Computed properties of MnPtO4 (I41md)

This crystal was modelled from TiPtO4 (I41md) by replacing Ti by Mn.

r2SCAN: meta-GGA DFT (our DFT code), gave the structure
PBEsol: plane-wave DFT (our DFT code), relaxed for itself
PBEsol+SOC: plane-wave DFT (VASP), at the r2SCAN geometry

Computing times, on virtual CPUs of a shared AMD EPYC server
Method | k-points | One run
r2SCAN (our DFT code) | 7×7×7 | 2.3 min on 1 CPU
PBEsol (our DFT code) | 7×7×7 | 87 s on 1 CPU
PBEsol+SOC (VASP) | 7×7×7 | not given
r2SCAN (our DFT code, second run) | 7×7×7 | 74 s on 1 CPU
HSE06 (VASP) | 6×6×6 | not given
One run is the wall time to compute the 12-atom cell from scratch, at fixed geometry with those k-points, plus any analysis of its bands, orbitals and charges, which differs between methods. HSE06 (VASP) takes its exact exchange from every second k-point along each axis.

r2SCAN often misses the gap of magnetic compounds like this one. The formation energy's elemental references include antiferromagnetic fcc Mn. The density of states is a broadened average over interpolated bands, and can be 20% or more from the value at the Fermi level itself. Bulk MnPtO4 was computed with parallel spins. At its relaxed geometry under PBEsol, the lower of two antiparallel starts ends about 60 meV per magnetic atom lower, so the moment, gap and stability given are not the ground state's.

The crystal is tetragonal (I41md). Its primitive cell in POSCAR format:
MnPtO4
1.0
-3.1648 3.1648 3.0118
3.1648 -3.1648 3.0118
3.1648 3.1648 -3.0118
O Mn Pt
8 2 2
Direct
0.5629 0.2584 0.3045
0.0084 0.2038 0.1955
0.9538 0.2584 0.6955
0.0084 0.8129 0.8045
0.0455 0.7354 0.3101
0.4854 0.6753 0.1899
0.4253 0.7354 0.6899
0.4854 0.2955 0.8101
0.2452 0.2452 0
0.9952 0.4952 0.5
0.7474 0.7474 0
0.4974 0.9974 0.5

Property | Method and value
Formation energy (eV/atom) | r2SCAN gives −1.296, PBEsol gives −1.136
Spin moment per atom (μB) | r2SCAN gives 0.50, PBEsol gives 0.49, PBEsol+SOC gives 0.49
Volume per atom (Å³) | r2SCAN gives 10.06, PBEsol gives 9.98
Density of states within 0.4 eV of E_F (states/eV per atom) | r2SCAN gives 0.21, PBEsol gives 0.37, PBEsol+SOC gives 0.37

It has no band gap in r2SCAN, and the states at the Fermi level are mainly O p and Pt d.

At 0 K, r2SCAN finds it unstable in this magnetic order.